Relaxed structures: CaY2Ru

In CaY2Ru, every Y atom was replaced by Sc, La or Lu. Each began in the structure of CaY2Ru, and the atoms and the lattice relaxed within its symmetry.

CaY2Ru (P4/mmm), relaxed in optB88-vdW (VASP):
{"group": "P4/mmm", "cell": {"a": 3.436, "c": 9.443}, "sites": [["Ca", "1a", 0, 0, 0], ["Ru", "1b", 0, 0, 0.5], ["Y", "2h", 0.5, 0.5, 0.327]]}

CaY2Ru (P4/mmm), relaxed in LAK (VASP):
{"group": "P4/mmm", "cell": {"a": 3.521, "c": 9.595}, "sites": [["Ca", "1a", 0, 0, 0], ["Ru", "1b", 0, 0, 0.5], ["Y", "2h", 0.5, 0.5, 0.3278]]}

CaY2Ru (P4/mmm), relaxed in MS-B86bl (VASP):
{"group": "P4/mmm", "cell": {"a": 3.47, "c": 9.627}, "sites": [["Ca", "1a", 0, 0, 0], ["Ru", "1b", 0, 0, 0.5], ["Y", "2h", 0.5, 0.5, 0.3306]]}

CaY2Ru (P4/mmm), relaxed in rMS-RPBEl (VASP):
{"group": "P4/mmm", "cell": {"a": 3.474, "c": 9.648}, "sites": [["Ca", "1a", 0, 0, 0], ["Ru", "1b", 0, 0, 0.5], ["Y", "2h", 0.5, 0.5, 0.3308]]}

CaY2Ru (P4/mmm), relaxed in HSE06 (our DFT code):
{"group": "P4/mmm", "cell": {"a": 3.449, "c": 9.61}, "sites": [["Ca", "1a", 0, 0, 0], ["Ru", "1b", 0, 0, 0.5], ["Y", "2h", 0.5, 0.5, 0.3313]]}

CaSc2Ru (P4/mmm), relaxed in PBEsol (our DFT code):
{"group": "P4/mmm", "cell": {"a": 3.228, "c": 8.897}, "sites": [["Ca", "1a", 0, 0, 0], ["Ru", "1b", 0, 0, 0.5], ["Sc", "2h", 0.5, 0.5, 0.331]]}

CaSc2Ru (P4/mmm), relaxed in optB88-vdW (VASP):
{"group": "P4/mmm", "cell": {"a": 3.259, "c": 8.894}, "sites": [["Ca", "1a", 0, 0, 0], ["Ru", "1b", 0, 0, 0.5], ["Sc", "2h", 0.5, 0.5, 0.3299]]}

CaSc2Ru (P4/mmm), relaxed in LAK (VASP):
{"group": "P4/mmm", "cell": {"a": 3.321, "c": 9.035}, "sites": [["Ca", "1a", 0, 0, 0], ["Ru", "1b", 0, 0, 0.5], ["Sc", "2h", 0.5, 0.5, 0.3309]]}

CaSc2Ru (P4/mmm), relaxed in HSE06 (our DFT code):
{"group": "P4/mmm", "cell": {"a": 3.272, "c": 9.007}, "sites": [["Ca", "1a", 0, 0, 0], ["Ru", "1b", 0, 0, 0.5], ["Sc", "2h", 0.5, 0.5, 0.3335]]}

CaLa2Ru (P4/mmm), relaxed in PBEsol (our DFT code):
{"group": "P4/mmm", "cell": {"a": 3.5, "c": 9.989}, "sites": [["Ca", "1a", 0, 0, 0], ["La", "2h", 0.5, 0.5, 0.3303], ["Ru", "1b", 0, 0, 0.5]]}

CaLa2Ru (P4/mmm), relaxed in optB88-vdW (VASP):
{"group": "P4/mmm", "cell": {"a": 3.562, "c": 9.995}, "sites": [["Ca", "1a", 0, 0, 0], ["La", "2h", 0.5, 0.5, 0.3283], ["Ru", "1b", 0, 0, 0.5]]}

CaLa2Ru (P4/mmm), relaxed in LAK (VASP):
{"group": "P4/mmm", "cell": {"a": 3.638, "c": 10.384}, "sites": [["Ca", "1a", 0, 0, 0], ["La", "2h", 0.5, 0.5, 0.3301], ["Ru", "1b", 0, 0, 0.5]]}

CaLa2Ru (P4/mmm), relaxed in HSE06 (our DFT code):
{"group": "P4/mmm", "cell": {"a": 3.559, "c": 10.296}, "sites": [["Ca", "1a", 0, 0, 0], ["La", "2h", 0.5, 0.5, 0.3324], ["Ru", "1b", 0, 0, 0.5]]}

CaLu2Ru (P4/mmm), relaxed in PBEsol (our DFT code):
{"group": "P4/mmm", "cell": {"a": 3.338, "c": 9.161}, "sites": [["Ca", "1a", 0, 0, 0], ["Lu", "2h", 0.5, 0.5, 0.3277], ["Ru", "1b", 0, 0, 0.5]]}

CaLu2Ru (P4/mmm), relaxed in optB88-vdW (VASP):
{"group": "P4/mmm", "cell": {"a": 3.373, "c": 9.176}, "sites": [["Ca", "1a", 0, 0, 0], ["Lu", "2h", 0.5, 0.5, 0.3266], ["Ru", "1b", 0, 0, 0.5]]}

CaLu2Ru (P4/mmm), relaxed in LAK (VASP):
{"group": "P4/mmm", "cell": {"a": 3.455, "c": 9.27}, "sites": [["Ca", "1a", 0, 0, 0], ["Lu", "2h", 0.5, 0.5, 0.3269], ["Ru", "1b", 0, 0, 0.5]]}

CaLu2Ru (P4/mmm), relaxed in HSE06 (our DFT code):
{"group": "P4/mmm", "cell": {"a": 3.395, "c": 9.371}, "sites": [["Ca", "1a", 0, 0, 0], ["Lu", "2h", 0.5, 0.5, 0.3311], ["Ru", "1b", 0, 0, 0.5]]}

CaLu2Ru (P4/mmm), held on the lattice of CaY2Ru, relaxed in r2SCAN (our DFT code):
{"group": "P4/mmm", "cell": {"a": 3.45, "c": 9.59}, "sites": [["Ca", "1a", 0, 0, 0], ["Lu", "2h", 0.5, 0.5, 0.335], ["Ru", "1b", 0, 0, 0.5]]}

CaLu2Ru (P4/mmm), held on the lattice of CaY2Ru, relaxed in PBEsol (our DFT code):
{"group": "P4/mmm", "cell": {"a": 3.402, "c": 9.441}, "sites": [["Ca", "1a", 0, 0, 0], ["Lu", "2h", 0.5, 0.5, 0.3329], ["Ru", "1b", 0, 0, 0.5]]}

CaLu2Ru (P4/mmm), held on the lattice of CaY2Ru, relaxed in optB88-vdW (VASP):
{"group": "P4/mmm", "cell": {"a": 3.436, "c": 9.443}, "sites": [["Ca", "1a", 0, 0, 0], ["Lu", "2h", 0.5, 0.5, 0.3315], ["Ru", "1b", 0, 0, 0.5]]}

CaLu2Ru (P4/mmm), held on the lattice of CaY2Ru, relaxed in LAK (VASP):
{"group": "P4/mmm", "cell": {"a": 3.521, "c": 9.595}, "sites": [["Ca", "1a", 0, 0, 0], ["Lu", "2h", 0.5, 0.5, 0.3324], ["Ru", "1b", 0, 0, 0.5]]}

CaLu2Ru (P4/mmm), held on the lattice of CaY2Ru, relaxed in HSE06 (our DFT code):
{"group": "P4/mmm", "cell": {"a": 3.449, "c": 9.608}, "sites": [["Ca", "1a", 0, 0, 0], ["Lu", "2h", 0.5, 0.5, 0.335], ["Ru", "1b", 0, 0, 0.5]]}
